Relaxed structures: LiTaO2

In LiTaO2, every Li atom was replaced by Na or K. Each began in the structure of LiTaO2, and the atoms and the lattice relaxed within its symmetry.

LiTaO2 (P63/mmc), relaxed in AM05 (ABINIT):
{"group": "P6_3/mmc", "cell": {"a": 2.881, "c": 10.47}, "sites": [["Li", "2a", 0, 0, 0], ["O", "4f", "1/3", "2/3", 0.6235], ["Ta", "2c", "1/3", "2/3", 0.25]]}

LiTaO2 (P63/mmc), relaxed in r2SCAN0 (VASP):
{"group": "P6_3/mmc", "cell": {"a": 2.877, "c": 10.416}, "sites": [["Li", "2a", 0, 0, 0], ["O", "4f", "1/3", "2/3", 0.6229], ["Ta", "2c", "1/3", "2/3", 0.25]]}

LiTaO2 (P63/mmc), relaxed in vdW-DF-C09 (SIESTA):
{"group": "P6_3/mmc", "cell": {"a": 2.892, "c": 10.484}, "sites": [["Li", "2a", 0, 0, 0], ["O", "4f", "1/3", "2/3", 0.6224], ["Ta", "2c", "1/3", "2/3", 0.25]]}

NaTaO2 (P63/mmc), relaxed in AM05 (ABINIT):
{"group": "P6_3/mmc", "cell": {"a": 2.933, "c": 11.603}, "sites": [["Na", "2a", 0, 0, 0], ["O", "4f", "1/3", "2/3", 0.6377], ["Ta", "2c", "1/3", "2/3", 0.25]]}

NaTaO2 (P63/mmc), relaxed in r2SCAN0 (VASP):
{"group": "P6_3/mmc", "cell": {"a": 2.925, "c": 11.503}, "sites": [["Na", "2a", 0, 0, 0], ["O", "4f", "1/3", "2/3", 0.6365], ["Ta", "2c", "1/3", "2/3", 0.25]]}

NaTaO2 (P63/mmc), relaxed in vdW-DF-C09 (SIESTA):
{"group": "P6_3/mmc", "cell": {"a": 2.943, "c": 11.564}, "sites": [["Na", "2a", 0, 0, 0], ["O", "4f", "1/3", "2/3", 0.6362], ["Ta", "2c", "1/3", "2/3", 0.25]]}

KTaO2 (P63/mmc), relaxed in PBEsol (VASP):
{"group": "P6_3/mmc", "cell": {"a": 2.989, "c": 12.837}, "sites": [["K", "2a", 0, 0, 0], ["O", "4f", "1/3", "2/3", 0.65], ["Ta", "2c", "1/3", "2/3", 0.25]]}

KTaO2 (P63/mmc), relaxed in r2SCAN0 (VASP):
{"group": "P6_3/mmc", "cell": {"a": 2.976, "c": 12.903}, "sites": [["K", "2a", 0, 0, 0], ["O", "4f", "1/3", "2/3", 0.6505], ["Ta", "2c", "1/3", "2/3", 0.25]]}
